Crystal record: HgBe3Se3Te (P3m1)

This crystal was derived from HgZn3Se3Te (P3m1; itself made from ZnSe by substitution) by replacing Zn by Be.

Method
Our DFT code relaxed the cell in r2SCAN, with our DFT code's soft PAW datasets, plane waves to 500 eV, Gaussian smearing of 0.1 eV. A copy was also relaxed with the hybrid HSE06 (our DFT code) and PBEsol (our DFT code).

Computing times, on virtual CPUs of a shared AMD EPYC server
Method | k-points | One run
r2SCAN (our DFT code) | 11×11×3 | 61 s on 1 CPU
PBEsol (our DFT code) | 11×11×3 | 45 s on 1 CPU
r2SCAN+rVV10 (our DFT code) | 11×11×3 | 46 s on 1 CPU
mTASK (VASP) | 11×11×3 | not given
M06-SX (VASP) | 6×6×2 | not given
HSE06 (our DFT code) | 10×10×3 | 1.7 min on 8 CPUs
One run is the wall time to compute the 8-atom cell from scratch, at fixed geometry with those k-points, plus any analysis of its bands, orbitals and charges, which differs between methods.

An atom moved by 1.1 Å as the cell relaxed, so its bonds may not be those that it was built with. The cell's proportions changed by 33% as it relaxed. A machine-learned potential finds that this structure, once disturbed, distorts and gains at least 43 meV per atom. HSE06 tends to make a metal's bands too wide and its moments too large, so a GGA is often nearer to measurement. The density of states is a broadened average over interpolated bands, and can be 20% or more from the value at the Fermi level itself.

Properties
Property | r2SCAN | HSE06 | PBEsol
Formation energy (eV/atom) | −0.547 | −0.544 | −0.448
Volume per atom (Å³) | 21.77 | 21.96 | 20.84
Density of states at E_F (states/eV per atom) | 0.33 | 0.24 | 0.35
Highest phonon at Γ (cm⁻¹) | 528 | 555 | 537

It has no band gap in r2SCAN, and the states at the Fermi level are mainly Se p and Te p. It has none in HSE06 either.

Stability
At 0 K, r2SCAN finds no imaginary vibration at the zone centre, though PBEsol finds a vibration that is very soft or unstable.

Structure
data_HgBe3Se3Te
_symmetry_space_group_name_H-M 'P3m1'
_symmetry_Int_Tables_number 156
_cell_length_a 3.556
_cell_length_b 3.556
_cell_length_c 15.901
_cell_angle_alpha 90
_cell_angle_beta 90
_cell_angle_gamma 120
loop_
_atom_site_label
_atom_site_fract_x
_atom_site_fract_y
_atom_site_fract_z
Be1 0 0 0.9965
Be2 0.3333 0.6667 0.1876
Be3 0.3333 0.6667 0.8049
Se1 0 0 0.139
Se2 0 0 0.7573
Se3 0.3333 0.6667 0.9483
Te1 0.3333 0.6667 0.3433
Hg1 0 0 0.5732